Relaxed structures: HfRh3

In HfRh3, every Hf atom was replaced by Ti or Nb. Each began in the structure of HfRh3, and the atoms and the lattice relaxed within its symmetry.

HfRh3 (Pm-3m), relaxed in LDA (GPAW):
{"group": "Pm-3m", "cell": {"a": 3.869}, "sites": [["Hf", "1a", 0, 0, 0], ["Rh", "3c", 0, 0.5, 0.5]]}

HfRh3 (Pm-3m), relaxed in SCAN (VASP):
{"group": "Pm-3m", "cell": {"a": 3.885}, "sites": [["Hf", "1a", 0, 0, 0], ["Rh", "3c", 0, 0.5, 0.5]]}

TiRh3 (Pm-3m), relaxed in SCAN (VASP):
{"group": "Pm-3m", "cell": {"a": 3.798}, "sites": [["Rh", "3c", 0, 0.5, 0.5], ["Ti", "1a", 0, 0, 0]]}

TiRh3 (Pm-3m), held on the lattice of HfRh3, relaxed in PBEsol (VASP):
{"group": "Pm-3m", "cell": {"a": 3.889}, "sites": [["Rh", "3c", 0, 0.5, 0.5], ["Ti", "1a", 0, 0, 0]]}

TiRh3 (Pm-3m), held on the lattice of HfRh3, relaxed in LDA (GPAW):
{"group": "Pm-3m", "cell": {"a": 3.869}, "sites": [["Rh", "3c", 0, 0.5, 0.5], ["Ti", "1a", 0, 0, 0]]}

TiRh3 (Pm-3m), held on the lattice of HfRh3, relaxed in SCAN (VASP):
{"group": "Pm-3m", "cell": {"a": 3.885}, "sites": [["Rh", "3c", 0, 0.5, 0.5], ["Ti", "1a", 0, 0, 0]]}
